Relaxed structures: Si3Ge

In Si3Ge, one Ge atom in 8 was replaced by C or P. All runs used one cell of 32 atoms, in which the atoms and the lattice relaxed.

C substituting for Ge in Si3Ge (Imm2), 1 in 8, relaxed in r2SCAN (VASP):
32
Lattice="3.8168 -6.6091 0.0031 3.8168 6.6091 -0.0031 3.8168 -0.0059 12.5954" pbc="T T T"
Si 1.908 -1.116 0.293
Ge 3.81 -4.391 0.414
Si 5.725 -1.108 0.429
Ge 3.823 2.218 0.41
Ge 1.908 -1.116 2.675
Si 3.824 -4.398 2.837
Ge 5.725 -1.127 2.834
Si 3.809 2.211 2.834
Si 3.766 -2.204 3.648
Si 1.908 1.066 3.615
Si 5.725 1.121 3.58
Si 3.868 4.405 3.645
Si 5.725 1.121 5.917
Si 5.725 -5.754 5.999
Si 3.573 -2.089 6.014
Si 7.877 -2.089 6.014
Ge 5.725 -1.111 6.7
Si 3.818 2.204 6.667
Si 7.632 2.204 6.667
C 5.725 5.509 6.687
Si 9.542 -1.104 8.702
Ge 7.63 -4.416 9.045
Ge 7.637 2.193 9.042
Si 5.725 -1.1 9.08
Si 7.687 -2.158 9.758
Si 9.542 1.01 9.785
Si 7.58 4.451 9.755
Si 5.725 1.084 9.867
Si 7.672 -2.175 12.129
Si 7.595 4.434 12.126
Si 9.542 1.044 12.165
Si 5.725 1.087 12.196

C substituting for Ge in Si3Ge (Imm2), 1 in 8, relaxed in PBE (GPAW):
32
Lattice="3.8526 -6.6685 0.0024 3.8526 6.6685 -0.0024 3.8526 -0.0046 12.6883" pbc="T T T"
Si 1.926 -1.128 0.28
Ge 3.844 -4.429 0.419
Si 5.779 -1.119 0.43
Ge 3.861 2.239 0.416
Ge 1.926 -1.125 2.689
Si 3.861 -4.436 2.87
Ge 5.779 -1.139 2.863
Si 3.844 2.233 2.867
Si 1.926 1.079 3.65
Si 5.779 1.137 3.61
Si 3.797 -2.227 3.686
Si 3.908 4.442 3.683
Si 5.779 -5.813 6.047
Si 5.779 1.138 5.961
Si 3.598 -2.107 6.065
Si 7.96 -2.107 6.065
Ge 5.779 -1.121 6.748
Si 3.849 2.224 6.703
Si 7.708 2.224 6.703
C 5.779 5.556 6.736
Si 9.631 -1.114 8.759
Ge 7.7 -4.455 9.106
Ge 7.71 2.214 9.104
Si 5.779 -1.108 9.153
Si 7.762 -2.17 9.826
Si 7.648 4.499 9.823
Si 9.631 1.011 9.855
Si 5.779 1.092 9.941
Si 7.747 -2.187 12.211
Si 9.631 1.048 12.249
Si 7.663 4.481 12.209
Si 5.779 1.096 12.285

P substituting for Ge in Si3Ge (Imm2), 1 in 8, relaxed in r2SCAN (VASP):
32
Lattice="3.8537 -6.7164 0.0034 3.8537 6.7164 -0.0034 3.8537 -0.0065 12.686" pbc="T T T"
Ge 3.849 -4.472 0.4
Si 1.927 -1.12 0.353
Si 5.781 -1.12 0.386
Ge 3.858 2.244 0.396
Si 3.851 -4.477 2.819
Ge 1.927 -1.118 2.765
Ge 5.781 -1.129 2.801
Si 3.856 2.24 2.816
Si 3.837 -2.268 3.602
Si 1.927 1.134 3.59
Si 5.781 1.138 3.577
Si 3.871 4.448 3.598
Si 5.781 1.14 5.926
Si 5.781 -5.578 5.96
Si 3.828 -2.273 5.959
Si 7.734 -2.273 5.959
Si 3.872 2.228 6.727
Si 7.689 2.228 6.727
P 5.781 5.601 6.721
Ge 5.781 -1.105 6.753
Ge 7.713 -4.481 9.122
Si 5.781 -1.108 9.148
Si 9.634 -1.121 9.073
Ge 7.702 2.235 9.119
Si 7.71 -2.214 9.89
Si 5.781 1.091 9.939
Si 9.634 1.081 9.892
Si 7.704 4.502 9.886
Si 7.719 -2.216 12.264
Si 5.781 1.088 12.287
Si 9.634 1.071 12.262
Si 7.696 4.5 12.261

P substituting for Ge in Si3Ge (Imm2), 1 in 8, relaxed in PBE (GPAW):
32
Lattice="3.8916 -6.7793 0.0039 3.8916 6.7793 -0.0039 3.8916 -0.0074 12.7854" pbc="T T T"
Si 1.946 -1.132 0.344
Ge 3.886 -4.514 0.402
Si 5.837 -1.132 0.388
Ge 3.897 2.266 0.398
Si 3.889 -4.517 2.849
Ge 1.946 -1.13 2.782
Ge 5.837 -1.14 2.831
Si 3.894 2.262 2.845
Si 3.871 -2.295 3.635
Si 1.946 1.15 3.617
Si 5.837 1.158 3.605
Si 3.912 4.485 3.631
Si 5.837 -5.63 6.006
Si 3.859 -2.297 6.008
Si 7.816 -2.297 6.008
Si 5.837 1.158 5.968
Ge 5.837 -1.114 6.802
Si 3.912 2.248 6.772
Si 7.763 2.248 6.772
P 5.837 5.65 6.774
Si 9.729 -1.133 9.148
Ge 7.789 -4.525 9.195
Si 5.837 -1.118 9.227
Ge 7.777 2.254 9.191
Si 7.785 -2.229 9.967
Si 5.837 1.095 10.02
Si 9.729 1.082 9.971
Si 7.781 4.55 9.963
Si 7.797 -2.231 12.357
Si 5.837 1.092 12.382
Si 9.729 1.071 12.356
Si 7.77 4.548 12.353
